Relaxed structures: Fe3CoB2

Films of Fe3CoB2 with (110) faces were cut to different thicknesses. Each has the bulk's composition, and bare surfaces. Indices refer to the conventional cell of the ordered crystal (Fmm2). On the tetragonal axes of the simpler crystal in which Fe and Co aren't told apart, (110) is of the type {112}. The in-plane lattice was held at the bulk's, and all atoms relaxed.

The (110) surface of Fe3CoB2 (Fmm2), 3.6 Å film, spin-polarized, relaxed in PBE:
12
Lattice="4.1212 0 0 0 7.1467 0 0 0 16.0125" pbc="T T F"
Fe 1.978 3.551 6.714
Fe 2.992 5.927 7.008
Co 2.982 1.276 7.101
B 0.903 1.864 7.22
B 0.935 5.255 7.244
Fe 4.022 3.566 7.998
Fe 0.993 7.14 8.015
B 4.079 1.682 8.769
B 4.112 5.438 8.792
Co 2.033 4.849 8.911
Fe 2.022 2.354 9.005
Fe 3.037 7.124 9.299

The (110) surface of Fe3CoB2 (Fmm2), 5.4 Å film, spin-polarized, relaxed in PBE:
18
Lattice="4.1212 0 0 0 7.1467 0 0 0 17.8226" pbc="T T F"
Fe 1.953 3.548 6.555
Fe 2.994 5.961 7.109
Co 3.015 1.24 7.174
B 0.891 1.82 7.203
B 0.911 5.296 7.204
Fe 3.998 3.58 7.71
Fe 0.964 7.132 8.159
B 4.03 1.768 8.911
Fe 1.969 2.403 8.911
Co 1.969 4.772 8.911
B 4.03 5.369 8.911
Fe 2.975 7.132 9.663
Fe 4.062 3.58 10.113
Co 0.924 1.24 10.649
B 3.048 1.82 10.619
B 3.028 5.296 10.619
Fe 0.945 5.961 10.713
Fe 1.986 3.548 11.267

The (110) surface of Fe3CoB2 (Fmm2), 7.2 Å film, spin-polarized, relaxed in PBE:
24
Lattice="4.1212 0 0 0 7.1467 0 0 0 19.6327" pbc="T T F"
Fe 1.973 3.55 6.571
Fe 2.989 5.951 7.094
Co 2.998 1.256 7.165
B 0.918 1.84 7.217
B 0.932 5.279 7.209
Fe 4.009 3.576 7.711
Fe 0.96 7.129 8.091
B 4.061 1.783 8.862
B 4.068 5.346 8.873
Fe 1.989 2.411 8.981
Co 2.012 4.766 8.951
Fe 2.978 7.139 9.476
Fe 4.006 3.566 10.157
Co 0.851 1.193 10.682
Fe 0.874 5.984 10.652
B 2.916 1.773 10.76
B 2.923 5.356 10.771
Fe 1.902 3.555 11.542
Fe 2.975 0.003 11.922
B 1.931 1.706 12.423
B 1.945 5.413 12.416
Fe 3.995 2.378 12.539
Co 3.986 4.83 12.467
Fe 0.89 7.124 13.062
